Relaxed structures: SnGeN2

In SnGeN2, a fraction x of the Ge atoms was replaced by Hf. Every composition used one cell of 16 atoms with 4 of these sites, and the atoms and the lattice relaxed.

SnGeN2 (Ima2), relaxed in LDA (VASP):
{"group": "Ima2", "cell": {"a": 5.586, "b": 7.625, "c": 5.056}, "sites": [["Ge", "4b", 0.25, 0.6314, 0.2481], ["N", "4a", 0, 0, 0.5942], ["N", "4b", 0.25, 0.6434, 0.6078], ["Sn", "4b", 0.25, 0.1217, 0.2999]]}

Sn2HfGeN4 (Cm), relaxed in LDA (VASP):
{"group": "Cm", "cell": {"a": 9.323, "b": 5.758, "c": 5.246, "beta": 122.95}, "sites": [["Ge", "2a", 0.1172, 0.5, 0.6116], ["Hf", "2a", 0.3847, 0, 0.8826], ["N", "2a", 0.1231, 0.5, 0.9642], ["N", "2a", 0.3923, 0, 0.2744], ["N", "4b", 0.2434, 0.2609, 0.5797], ["Sn", "2a", 0.1324, 0, 0.2004], ["Sn", "2a", 0.3634, 0.5, 0.4074]]}

SnHfN2 (Ima2), relaxed in LDA (VASP):
{"group": "Ima2", "cell": {"a": 5.924, "b": 7.922, "c": 5.515}, "sites": [["Hf", "4b", 0.25, 0.6339, 0.2462], ["N", "4a", 0, 0, 0.5769], ["N", "4b", 0.25, 0.628, 0.6152], ["Sn", "4b", 0.25, 0.1093, 0.3117]]}
